Tetragonal LaTi2Si2C from first principles

LaTi2Si2C was built from LaV2Si2C (P4/mmm) by replacing V by Ti.

We optimised the atoms and lattice with plane-wave r2SCAN in VASP, keeping the symmetry. For comparison we relaxed it with PBEsol (VASP).

Computing times, on virtual CPUs of a shared Intel Xeon server
Method | k-points | One run
r2SCAN (VASP) | 9×9×6 | not given
PBEsol (VASP) | 9×9×6 | not given
LAK (VASP) | 9×9×6 | not given
HSE06 (VASP) | 8×8×6 | not given
PBEsol+DMFT (w2dynamics) | 10×10×8 | 21 min on 2 CPUs
One run is the wall time to compute the 6-atom cell from scratch, at fixed geometry with those k-points, plus any analysis of its bands, orbitals and charges, which differs between methods. HSE06 (VASP) takes its exact exchange from every second k-point along each axis. DMFT's k-points and times are for primitive cells, which can have fewer atoms, and one run covers its bands and all the iterations of its loop.

The formation energy's elemental references include diamond-cubic C. The thermal expansion is from quasi-harmonic theory to first order, for the perfect crystal. Against 74 measured crystals, r2SCAN's mean coefficient was typically 10% off, and one time in ten 30% or more. PBEsol's was no worse, at 9% and 21%. The phonons were computed in supercells, with k-meshes of their own and a smearing of 0.3 eV. The learned potential's expansion is only a rough guide: typically 10% off PBEsol's, and at times a third or more. A metal's electrons add a small part, which the learned potential leaves out. The heat capacity is that of harmonic phonons and any free electrons at the static lattice, with the work of expansion. Against 65 measured crystals, the heat capacity in r2SCAN or PBEsol was typically 1.5% off, and one time in ten 5% or more.

The crystal is tetragonal (P4/mmm). Its primitive cell in fractional coordinates:
a, b, c = 4.203, 4.203, 5.768 Å; α, β, γ = 90°, 90°, 90°
C 0 0 0.5
Si 0.5 0.5 0.2107
Si 0.5 0.5 0.7893
Ti 0 0.5 0.5
Ti 0.5 0 0.5
La 0 0 0

Formation energy (eV/atom): r2SCAN gives −0.863, PBEsol gives −0.819
Volume per atom (Å³): r2SCAN gives 16.98, PBEsol gives 16.50
Mean linear thermal expansion coefficient at 300 K (10⁻⁶/K): r2SCAN gives 7.34, PBEsol gives 7.08
Heat capacity at constant pressure at 300 K (J/(K·mol of atoms)): r2SCAN gives 21.6, PBEsol gives 21.5

It has no band gap in r2SCAN, and the states at the Fermi level are mainly Ti d. It has none in HSE06 either. Dynamical mean-field theory (PBEsol+DMFT in w2dynamics; U = 3.7 eV and J = 0.57 eV on Ti d; no 4f states) describes the paramagnet at 600 K. Such results depend on U and J. The paramagnet is a Fermi liquid. It has a mass enhancement of 1.1 and no large unscreened d moment.

At 0 K, r2SCAN finds no imaginary vibration at the zone centre.